Relaxed structures: Au7AgIn2Sb2

In Au7AgIn2Sb2, one Sb atom in 4 was replaced by P, Ge or Bi. All runs used one cell of 24 atoms, in which the atoms and the lattice relaxed.

Au7AgIn2Sb2 (C2/m), relaxed in r2SCAN:
{"group": "C2/m", "cell": {"a": 5.676, "b": 5.677, "c": 16.837, "beta": 99.7}, "sites": [["Ag", "2a", 0, 0, 0], ["Au", "2b", 0, 0.5, 0], ["Au", "4i", 0.2063, 0.5, 0.4122], ["Au", "8j", 0.1838, 0.25, 0.868], ["In", "4i", 0.1257, 0.5, 0.2508], ["Sb", "4i", 0.2111, 0, 0.4218]]}

Au7AgIn2Sb2 (C2/m), relaxed in PBEsol:
{"group": "C2/m", "cell": {"a": 5.617, "b": 5.616, "c": 16.759, "beta": 99.64}, "sites": [["Ag", "2a", 0, 0, 0], ["Au", "2b", 0, 0.5, 0], ["Au", "4i", 0.2059, 0.5, 0.4118], ["Au", "8j", 0.1848, 0.25, 0.8696], ["In", "4i", 0.1252, 0.5, 0.2504], ["Sb", "4i", 0.2112, 0, 0.4222]]}

P substituting for Sb in Au7AgIn2Sb2 (C2/m), 1 in 4, relaxed in r2SCAN:
24
Lattice="5.6125 0 -0.2445 0 -5.617 0 -0.7234 2.8085 -16.5863" pbc="T T T"
Au 3.58 -1.405 -14.551
Au 3.58 1.405 -14.551
Au 0.775 -1.405 -14.428
Au 0.775 1.405 -14.428
In 5.071 0 -12.61
In 2.265 -2.808 -12.484
Au 2.387 -2.808 -9.814
Au -0.419 0 -9.699
Sb 2.391 0 -9.729
P -0.408 -2.808 -9.452
Sb 2.506 -2.808 -7.088
Au -0.3 -2.808 -6.968
Sb -0.3 0 -6.977
Au 2.512 0 -6.976
In 5.426 -2.808 -4.51
In 2.622 0 -4.318
Au 4.115 -4.207 -2.421
Au 4.115 -1.41 -2.421
Au 1.299 -4.208 -2.298
Au 1.299 -1.409 -2.298
Au 5.61 -2.808 -0.254
Ag 5.61 0 -0.252
Ag 2.804 -2.809 -0.128
Au 2.803 0 -0.141

P substituting for Sb in Au7AgIn2Sb2 (C2/m), 1 in 4, relaxed in PBEsol:
24
Lattice="5.5614 0 -0.2423 0 -5.5662 0 -0.7177 2.7831 -16.4581" pbc="T T T"
Au 3.546 -1.392 -14.468
Au 3.546 1.392 -14.468
Au 0.767 -1.392 -14.347
Au 0.767 1.392 -14.347
In 5.025 0 -12.524
In 2.244 -2.783 -12.399
Au 2.363 -2.783 -9.74
Sb 2.367 0 -9.662
Au -0.418 0 -9.626
P -0.406 -2.783 -9.382
Sb 2.482 -2.783 -7.025
Au -0.299 -2.783 -6.915
Sb -0.299 0 -6.914
Au 2.486 0 -6.922
In 5.377 -2.783 -4.464
In 2.599 0 -4.275
Au 4.079 -4.17 -2.372
Au 4.079 -1.396 -2.372
Au 1.289 -4.17 -2.25
Au 1.289 -1.396 -2.25
Au 5.56 -2.783 -0.251
Ag 5.56 0 -0.249
Ag 2.779 -2.783 -0.127
Au 2.779 0 -0.138

Ge substituting for Sb in Au7AgIn2Sb2 (C2/m), 1 in 4, relaxed in r2SCAN:
24
Lattice="5.6216 0 -0.2452 0 -5.6257 0 -0.7303 2.8129 -16.7639" pbc="T T T"
Au 2.081 -2.813 -16.882
Au 3.583 -1.406 -14.725
Au 3.583 1.406 -14.725
Au 0.772 -1.406 -14.603
Au 0.772 1.406 -14.603
In 2.265 -2.813 -12.668
In -0.546 0 -12.543
Au 2.38 -2.813 -10.008
Au -0.431 0 -9.882
Ge 5.206 -2.813 -9.782
Sb 2.391 0 -9.747
Sb 2.498 -2.813 -7.278
Au 5.318 -2.813 -7.19
Sb -0.312 0 -7.15
Au 2.511 0 -6.996
In 2.627 0 -4.33
In -0.185 -2.813 -4.241
Au 4.122 -4.217 -2.406
Au 4.122 -1.408 -2.406
Au 1.307 -4.217 -2.283
Au 1.307 -1.408 -2.283
Ag 2.811 -2.813 -0.125
Au 0 -2.813 0.001
Ag 0 0 -0.002

Ge substituting for Sb in Au7AgIn2Sb2 (C2/m), 1 in 4, relaxed in PBEsol:
24
Lattice="5.5677 0 -0.2429 0 -5.5725 0 -0.726 2.7862 -16.6667" pbc="T T T"
Au 2.058 2.786 -16.786
Au 3.545 -1.393 -14.673
Au 3.545 1.393 -14.673
Au 0.761 -1.393 -14.551
Au 0.761 1.393 -14.551
In 2.24 -2.786 -12.61
In -0.544 0 -12.488
Au 2.356 -2.786 -9.964
Au -0.429 0 -9.841
Sb 2.368 0 -9.67
Ge -0.414 -2.786 -9.486
Sb 2.474 -2.786 -7.242
Sb -0.31 0 -7.117
Au -0.3 -2.786 -6.889
Au 2.487 0 -6.932
In 2.602 0 -4.285
In -0.183 -2.786 -4.202
Au 4.083 -4.177 -2.358
Au 4.083 -1.395 -2.358
Au 1.295 -4.177 -2.237
Au 1.295 -1.395 -2.237
Ag 2.784 -2.786 -0.124
Au 0 -2.786 0.001
Ag 0 0 -0.002

Bi substituting for Sb in Au7AgIn2Sb2 (C2/m), 1 in 4, relaxed in r2SCAN:
24
Lattice="5.7051 0 -0.2487 0 -5.7119 0 -0.7205 2.8559 -16.5367" pbc="T T T"
Au 4.984 0 -16.781
Ag 4.984 2.856 -16.783
Au 2.131 -2.856 -16.653
Au 3.652 -1.427 -14.554
Au 3.652 1.427 -14.554
Au 0.799 -1.428 -14.43
Au 0.799 1.428 -14.43
In 5.163 0 -12.667
In 2.311 -2.856 -12.543
Au 2.43 -2.856 -9.863
Au -0.423 0 -9.737
Sb 2.438 0 -9.672
Bi -0.418 -2.856 -9.623
Sb 2.55 -2.856 -7.111
Sb -0.302 0 -6.984
Au 2.558 0 -6.927
Au -0.294 -2.856 -6.781
In 5.525 -2.856 -4.357
In 2.672 0 -4.248
Au 4.182 -4.286 -2.348
Au 4.182 -1.426 -2.348
Au 1.333 -4.286 -2.223
Au 1.333 -1.426 -2.223
Ag 2.852 -2.856 -0.123

Bi substituting for Sb in Au7AgIn2Sb2 (C2/m), 1 in 4, relaxed in PBEsol:
24
Lattice="5.6377 0 -0.2457 0 -5.6428 0 -0.719 2.8214 -16.5001" pbc="T T T"
Au 2.1 -2.821 -16.616
Au -0.719 0 -16.496
Ag -0.719 2.821 -16.497
Au 3.602 -1.41 -14.543
Au 3.602 1.41 -14.543
Au 0.783 -1.41 -14.42
Au 0.783 1.41 -14.42
In 2.279 -2.821 -12.515
In -0.54 0 -12.391
Au 2.396 -2.821 -9.851
Au -0.423 0 -9.726
Bi -0.417 -2.821 -9.586
Sb 2.405 0 -9.638
Sb 2.516 -2.821 -7.106
Sb -0.303 0 -6.98
Au 2.524 0 -6.901
Au -0.293 -2.821 -6.754
In 2.639 0 -4.237
In -0.179 -2.821 -4.098
Au 4.133 -4.234 -2.319
Au 4.133 -1.409 -2.319
Au 1.317 -4.234 -2.196
Au 1.317 -1.409 -2.196
Ag 2.818 -2.821 -0.122
